Sr2Zr2Se3Te3 (Amm2)

Sr2Zr2Se3Te3 was built from Ba2Zr2Se3Te3 (Amm2; itself made from BaZrSe3 by substitution) by replacing Ba by Sr.

GPAW relaxed the cell in PBEsol, with GPAW's PBE PAW data sets, plane waves to 550 eV, Gaussian smearing of 0.1 eV. A copy was also relaxed with the machine-learned potential PET-OMat-S.

Computing times, on virtual CPUs of a shared server
Method | k-points | One run
PBEsol (GPAW) | 5×5×5 | 2.6 min on 6 CPUs
PET-OMat-S | n/a | under 1 s on 1 CPU
One run is the wall time to compute the 10-atom cell from scratch, at fixed geometry with those k-points, plus any analysis of its bands, orbitals and charges, which differs between methods.

A machine-learned potential finds that this structure, once disturbed, distorts and gains at least 86 meV per atom. The density of states is a broadened average over interpolated bands, and can be 20% or more from the value at the Fermi level itself.

Orthorhombic, Amm2 (No. 38), with a = 6.391 Å, b = 7.032 Å, c = 13.209 Å
Se 2b (1/2, 0, 0.1621), 4d (0, 0.268, 0.0804)
Zr 4c (0.245, 0, 0.0079)
Te 4e (1/2, 0.228, 0.3965), 2a (0, 0, 0.8181)
Sr 2a (0, 0, 0.3784), 2b (1/2, 0, 0.6717)

Property | Method and value
Formation energy (eV/atom) | PBEsol gives −1.270, PET-OMat-S gives −1.270
Volume per atom (Å³) | PBEsol gives 29.68, PET-OMat-S gives 32.12
Density of states at E_F (states/eV per atom) | PBEsol gives 0.19

It has no band gap in PBEsol, and the states at the Fermi level are mainly Zr d and Te p.

At 0 K, PET-OMat-S finds it unstable, with imaginary vibration at the zone centre (down to 48i cm⁻¹).